Relaxed structures: In7GaAs5Sb3

One point defect at a time was put into In7GaAs5Sb3: In-on-As antisite (site 2 of 5); As vacancy (site 3 of 5); As-on-In antisite (site 5 of 7). The perfect cell has 48 atoms. Its lattice was held, and the atoms relaxed.

A neutral In-on-As antisite (site 2 of 5) in In7GaAs5Sb3 (R3m), 48-atom cell, relaxed in r2SCAN:
48
Lattice="0 -7.6235 0 -6.6022 3.8118 0 2.2007 -1.2706 -28.7949" pbc="T T T"
In -2.177 -6.34 -28.028
In -4.401 -2.568 -28.028
In -0.022 -2.529 -28.026
Sb -2.165 -6.333 -25.208
Sb -4.401 -2.582 -25.208
Sb -0.033 -2.522 -25.207
In -4.399 -0.001 -24.223
In -2.2 -3.812 -24.029
In 0.001 -0.001 -24.029
In -4.402 0 -21.496
As -2.2 -3.812 -21.385
As 0.001 -0.001 -21.385
In -0.046 -5.11 -20.501
In -4.4 -5.029 -20.501
In -2.155 -1.297 -20.502
As -4.402 -5.057 -17.848
As -0.022 -5.094 -17.848
As -2.181 -1.282 -17.849
In 0.017 -2.551 -17.027
In -4.402 -2.52 -17.025
In -2.219 1.261 -17.025
Sb -4.403 -2.535 -14.188
Sb 0.003 -2.543 -14.19
Sb -2.207 1.269 -14.188
Ga -2.202 -3.811 -13.351
Ga -0.001 0 -13.351
Ga -4.403 0.001 -13.336
As -2.2 -3.811 -10.893
As -4.404 0.001 -10.882
As -0.001 -0.001 -10.893
In -4.401 -5.079 -10.067
In -0.003 -5.085 -10.067
In -2.201 -1.271 -10.067
As -4.399 -5.081 -7.421
As 0 -5.085 -7.421
As -2.203 -1.269 -7.421
In -4.401 -2.541 -6.593
In 0 -2.541 -6.611
In -2.201 1.27 -6.593
Sb -2.201 -6.35 -3.767
Sb -4.404 -2.543 -3.767
Sb 0.003 -2.543 -3.789
In -2.193 -3.805 -2.687
In -4.405 0.002 -2.686
In -0.002 -0.01 -2.687
As -2.181 -3.801 -0.063
As -4.419 0.01 -0.062
As 0 -0.022 -0.063

A neutral In-on-As antisite (site 2 of 5) in In7GaAs5Sb3 (R3m), 48-atom cell, relaxed in PBEsol (doubtful: it relaxed to a cell whose proportions differ from the given one's by over 8%):
48
Lattice="0 -7.5912 0 -6.5742 3.7956 0 2.1914 -1.2652 -28.6673" pbc="T T T"
In -2.165 -6.312 -27.898
In -4.381 -2.561 -27.898
In -0.024 -2.517 -27.898
Sb -2.152 -6.306 -25.094
Sb -4.38 -2.574 -25.094
Sb -0.033 -2.511 -25.095
In -4.38 -0.002 -24.108
In -2.188 -3.796 -23.907
In 0.002 -0.002 -23.907
In -4.384 0.001 -21.393
As -2.19 -3.795 -21.278
As 0.001 -0.001 -21.278
In -0.042 -5.086 -20.414
In -4.382 -5.012 -20.414
In -2.151 -1.288 -20.414
As -0.022 -5.072 -17.773
As -4.384 -5.036 -17.773
As -2.172 -1.276 -17.773
In -4.384 -2.508 -16.953
In 0.017 -2.54 -16.955
In -2.211 1.255 -16.953
Sb -4.385 -2.524 -14.13
Sb 0.002 -2.532 -14.131
Sb -2.199 1.264 -14.13
Ga -2.193 -3.794 -13.303
Ga -4.385 0.002 -13.288
Ga -0.002 0.001 -13.303
As -2.191 -3.794 -10.851
As -0.001 -0.001 -10.851
As -4.386 0.002 -10.839
In -4.382 -5.056 -10.03
In -0.003 -5.064 -10.03
In -2.192 -1.265 -10.03
As -4.38 -5.059 -7.391
As 0 -5.064 -7.391
As -2.195 -1.263 -7.391
In -4.382 -2.531 -6.567
In 0 -2.531 -6.589
In -2.191 1.265 -6.567
Sb -4.383 -2.531 -3.752
Sb 0.002 -2.531 -3.78
Sb -2.191 1.265 -3.752
In -2.182 -3.79 -2.665
In -4.39 0.004 -2.665
In 0 -0.011 -2.665
As -2.168 -3.784 -0.053
As -4.404 0.012 -0.052
As 0.001 -0.026 -0.053

A neutral As vacancy (site 3 of 5) in In7GaAs5Sb3 (R3m), 48-atom cell, relaxed in r2SCAN:
47
Lattice="0 -7.6235 0 -6.6022 3.8118 0 2.2007 -1.2706 -28.7949" pbc="T T T"
As -0.001 -5.082 -28.781
As -2.202 -1.27 -28.781
As -4.403 2.542 -28.752
In -4.402 -2.531 -27.9
In -0.009 -2.545 -27.9
In -2.194 1.267 -27.9
Sb -0.043 -2.564 -25.045
Sb -4.403 -2.493 -25.045
Sb -2.162 1.248 -25.045
In -2.262 -3.845 -23.884
In 0.058 -0.033 -23.886
In -4.403 0.069 -23.884
As -2.282 -3.856 -21.25
As 0.076 -0.044 -21.252
As -4.404 0.093 -21.25
In -0.003 -5.081 -20.54
In -2.203 -1.269 -20.54
In -4.405 2.543 -19.924
As 0.001 -5.085 -17.913
As -2.197 -1.27 -17.913
In -4.397 -2.731 -17.293
In 0.166 -2.45 -17.293
In -2.364 1.365 -17.29
Sb -4.4 -2.57 -14.394
Sb 0.025 -2.529 -14.394
Sb -2.223 1.283 -14.392
Ga -2.203 -3.814 -13.504
Ga -4.4 0.003 -13.504
Ga 0.006 -0.003 -13.503
As -2.189 -3.806 -11.019
As -4.4 -0.013 -11.019
As -0.009 0.005 -11.018
In 0.001 -5.083 -10.15
In -2.2 -1.272 -10.15
In -4.399 2.54 -10.178
As 0.001 -5.081 -7.474
As -2.201 -1.272 -7.474
As -4.399 2.54 -7.491
In -4.402 -2.546 -6.619
In 0.004 -2.538 -6.619
In -2.201 1.271 -6.619
Sb -4.406 -2.543 -3.755
Sb -0.001 -2.536 -3.755
Sb -2.196 1.268 -3.755
In -2.203 -3.812 -2.64
In -4.402 0.002 -2.64
In 0.001 -0.001 -2.617

A neutral As vacancy (site 3 of 5) in In7GaAs5Sb3 (R3m), 48-atom cell, relaxed in PBEsol (doubtful: it relaxed to a cell whose proportions differ from the given one's by over 8%):
47
Lattice="0 -7.5912 0 -6.5742 3.7956 0 2.1914 -1.2652 -28.6673" pbc="T T T"
As 0 -5.059 -28.648
As -2.193 -1.266 -28.648
As -4.386 2.532 -28.614
In -4.384 -2.519 -27.772
In -0.011 -2.535 -27.772
In -2.184 1.261 -27.777
Sb -0.049 -2.557 -24.928
Sb -4.384 -2.474 -24.928
Sb -2.146 1.239 -24.932
In -2.259 -3.833 -23.764
In 0.063 -0.037 -23.766
In -4.384 0.077 -23.764
As -2.278 -3.842 -21.141
As 0.08 -0.046 -21.142
As -4.386 0.099 -21.141
In -0.003 -5.06 -20.433
In -2.194 -1.263 -20.433
In -4.387 2.533 -19.817
As 0.002 -5.065 -17.815
As -2.187 -1.265 -17.815
In -4.377 -2.762 -17.231
In 0.203 -2.42 -17.231
In -2.391 1.381 -17.228
Sb -4.381 -2.557 -14.348
Sb 0.024 -2.519 -14.348
Sb -2.212 1.277 -14.345
Ga -2.195 -3.799 -13.459
Ga -4.381 0.005 -13.459
Ga 0.008 -0.005 -13.459
As -2.178 -3.789 -10.979
As -4.381 -0.015 -10.979
As -0.011 0.006 -10.978
In 0.002 -5.061 -10.11
In -2.19 -1.266 -10.11
In -4.38 2.529 -10.144
As -4.38 2.529 -7.465
As 0.001 -5.06 -7.441
As -2.192 -1.267 -7.441
In -4.384 -2.537 -6.598
In 0.005 -2.526 -6.598
In -2.191 1.265 -6.598
Sb -4.389 -2.537 -3.744
Sb 0.003 -2.522 -3.744
Sb -2.19 1.264 -3.744
In -2.189 -3.793 -2.623
In -4.383 -0.003 -2.623
In -0.003 0.002 -2.595

A neutral As-on-In antisite (site 5 of 7) in In7GaAs5Sb3 (R3m), 48-atom cell, relaxed in r2SCAN:
48
Lattice="0 -7.6235 0 -6.6022 3.8118 0 2.2007 -1.2706 -28.7949" pbc="T T T"
In -4.401 -2.541 -27.977
In 0 -2.541 -27.977
In -2.2 1.27 -27.987
Sb -2.201 1.271 -25.15
Sb -4.402 -2.541 -25.143
Sb 0 -2.541 -25.143
In -2.201 -3.813 -24.049
In -4.4 0.001 -24.049
In -0.002 0.001 -24.049
As -2.201 -3.812 -21.409
As -4.401 0 -21.409
As -0.001 0 -21.409
In 0 -5.082 -20.566
In -2.201 -1.271 -20.566
In -4.402 2.541 -20.565
As -0.001 -5.082 -17.911
As -2.202 -1.27 -17.911
As -4.403 2.542 -17.909
In -4.402 -2.54 -17.06
In -0.002 -2.541 -17.06
In -2.201 1.271 -17.061
Sb -4.402 -2.536 -14.207
Sb -0.005 -2.543 -14.207
Sb -2.197 1.269 -14.208
Ga -2.208 -3.815 -13.347
Ga -4.402 0.008 -13.347
Ga 0.006 -0.003 -13.348
As -2.183 -3.802 -10.883
As -4.401 -0.02 -10.883
As -0.018 0.011 -10.884
In 0 -5.083 -10.052
In -2.2 -1.271 -10.052
As -4.401 2.541 -10.101
As -4.4 2.54 -7.522
As 0.001 -5.083 -7.415
As -2.2 -1.271 -7.415
In -4.4 -2.543 -6.603
In 0.002 -2.541 -6.603
In -2.2 1.27 -6.603
Sb -4.401 -2.554 -3.77
Sb 0.012 -2.535 -3.77
Sb -2.212 1.277 -3.77
In -2.193 -3.807 -2.675
In -4.401 -0.009 -2.675
In -0.007 0.004 -2.674
As -2.198 -3.81 -0.035
As -4.401 -0.004 -0.035
As -0.003 0.002 -0.034

A neutral As-on-In antisite (site 5 of 7) in In7GaAs5Sb3 (R3m), 48-atom cell, relaxed in PBEsol (doubtful: it relaxed to a cell whose proportions differ from the given one's by over 8%):
48
Lattice="0 -7.5912 0 -6.5742 3.7956 0 2.1914 -1.2652 -28.6673" pbc="T T T"
In -4.383 -2.53 -27.852
In 0 -2.531 -27.852
In -2.191 1.265 -27.864
Sb -4.383 -2.527 -25.034
Sb -0.003 -2.532 -25.034
Sb -2.188 1.263 -25.042
In -2.195 -3.8 -23.936
In -4.381 0.005 -23.936
In 0.001 -0.001 -23.936
As -2.191 -3.797 -21.31
As -4.381 0 -21.31
As 0 0 -21.31
In 0.001 -5.061 -20.472
In -2.191 -1.266 -20.472
In -4.382 2.53 -20.469
As 0 -5.06 -17.831
As -2.192 -1.265 -17.831
As -4.384 2.531 -17.827
In -4.383 -2.529 -16.982
In -0.001 -2.531 -16.982
In -2.191 1.265 -16.984
Sb -4.384 -2.524 -14.149
Sb -0.006 -2.533 -14.149
Sb -2.186 1.262 -14.15
Ga -2.199 -3.799 -13.297
Ga -4.383 0.008 -13.297
Ga 0.006 -0.003 -13.296
As -2.182 -3.791 -10.84
As -4.382 -0.01 -10.84
As -0.009 0.005 -10.839
As -4.382 2.53 -10.053
In 0 -5.061 -10.018
In -2.191 -1.265 -10.018
As -4.381 2.529 -7.471
As 0.001 -5.061 -7.384
As -2.191 -1.266 -7.384
In -4.382 -2.534 -6.577
In 0.003 -2.529 -6.577
In -2.192 1.266 -6.576
Sb -4.384 -2.544 -3.755
Sb 0.012 -2.522 -3.755
Sb -2.204 1.272 -3.754
In -2.182 -3.79 -2.66
In -4.383 -0.011 -2.66
In -0.01 0.006 -2.658
As -2.188 -3.794 -0.031
As -4.383 -0.004 -0.031
As -0.003 0.002 -0.029
